Relaxed structures: Ca2CdGe

The amount of Hf in Ca2CdGe was varied, by putting it in place of one Ca atom (14-fold site) in cells of 32, 16 and 8 atoms. In each cell the atoms and the lattice relaxed.

Hf substituting for Ca (14-fold site) in Ca2CdGe (Fmmm), 6.25% Hf, relaxed in PBE (GPAW):
{"group": "I222", "cell": {"a": 9.908, "b": 10.064, "c": 16.209}, "sites": [["Ca", "2a", 0, 0, 0], ["Ca", "2b", 0, 0.5, 0.5], ["Ca", "2c", 0, 0, 0.5], ["Ca", "4i", 0, 0, 0.2517], ["Ca", "4j", 0, 0.5, 0.2529], ["Ca", "8k", 0.248, 0.251, 0.2686], ["Ca", "8k", 0.2488, 0.2465, 0.9798], ["Cd", "8k", 0.0333, 0.2553, 0.1225], ["Cd", "8k", 0.0388, 0.2507, 0.6237], ["Ge", "8k", 0.2298, 0.4743, 0.1164], ["Ge", "8k", 0.2484, 0.0304, 0.1262], ["Hf", "2d", 0, 0.5, 0]]}

Hf substituting for Ca (14-fold site) in Ca2CdGe (Fmmm), 12.5% Hf, relaxed in PBE (GPAW):
{"group": "C222", "cell": {"a": 9.766, "b": 10.031, "c": 8.114}, "sites": [["Ca", "2b", 0, 0.5, 0], ["Ca", "2c", 0, 0.5, 0.5], ["Ca", "2d", 0, 0, 0.5], ["Ca", "4k", 0.25, 0.25, 0.0366], ["Ca", "4k", 0.25, 0.25, 0.4699], ["Cd", "8l", 0.0289, 0.2427, 0.7573], ["Ge", "8l", 0.2314, 0.0213, 0.7621], ["Hf", "2a", 0, 0, 0]]}

Hf substituting for Ca (14-fold site) in Ca2CdGe (Fmmm), 25% Hf, relaxed in PBE (GPAW):
8
Lattice="4.0348 -4.8681 0.0839 -4.0348 -4.8681 -0.0839 3.9302 0 -4.8837" pbc="T T T"
Ca 5.63 -4.912 -4.511
Ge 0.036 -4.765 -2.894
Ca 1.988 -7.016 -2.455
Hf 1.988 -2.915 -2.455
Ge 3.941 -4.765 -2.017
Ca -1.654 -4.912 -0.4
Cd 0.023 -7.621 -0.013
Cd 0.023 -2.156 -0.013
